Li6SiMoO8 (Pm)

The starting structure is that of Li3PO4 (Pmn2_1), with P replaced by equal parts of Si and Mo in one ordered arrangement.

Structure relaxed by PBE in the program VASP. Also run on that structure: the hybrid PBE0@PBE (GPAW) and r2SCAN (VASP). Relaxed separately: the machine-learned potential PET-OMAD-S.

Computing times, on virtual CPUs of a shared server
Method | k-points | One run
PBE (VASP) | 6×5×5 | not given
r2SCAN (VASP) | 6×5×5 | not given
PBE0@PBE (GPAW) | 3×3×3 | 3.4 min on 4 CPUs
PET-OMAD-S | n/a | under 1 s on 1 CPU
One run is the wall time to compute the 16-atom cell from scratch, at fixed geometry with those k-points, plus any analysis of its bands, orbitals and charges, which differs between methods.

Property | Method and value
Band gap (eV) | PBE gives 2.67, PBE0@PBE gives 5.39, r2SCAN gives 2.98
Formation energy (eV/atom) | PBE gives −2.327
Volume per atom (Å³) | PBE gives 10.86, PET-OMAD-S gives 10.50
Bulk modulus (GPa) | PET-OMAD-S gives 63

In PBE the gap is nearly direct; the valence edge is mainly O p; the conduction edge is mainly Mo d and O p.

At 0 K, PET-OMAD-S finds no imaginary vibration in a supercell of 64 atoms.

data_Li6SiMoO8
_symmetry_space_group_name_H-M 'Pm'
_symmetry_Int_Tables_number 6
_cell_length_a 5.012
_cell_length_b 6.345
_cell_length_c 5.462
_cell_angle_alpha 90
_cell_angle_beta 90.04
_cell_angle_gamma 90
loop_
_atom_site_label
_atom_site_fract_x
_atom_site_fract_y
_atom_site_fract_z
Li1 0.4837 0 0.2056
Li2 0.9967 0.5 0.8609
Li3 0.4807 0.2832 0.6557
Li4 0.0009 0.2772 0.3221
O1 0.8864 0.2301 0.6753
O2 0.3807 0.5 0.8809
O3 0.8225 0.5 0.1669
O4 0.3581 0 0.8168
O5 0.3858 0.2851 0.3135
O6 0.8968 0 0.1398
Si1 0.4926 0.5 0.1673
Mo1 0.0034 0 0.8287

Li has 4 O at 1.87 to 2.21 Å; Si has 4 O at 1.65 to 1.67 Å; Mo has 4 O at 1.78 Å.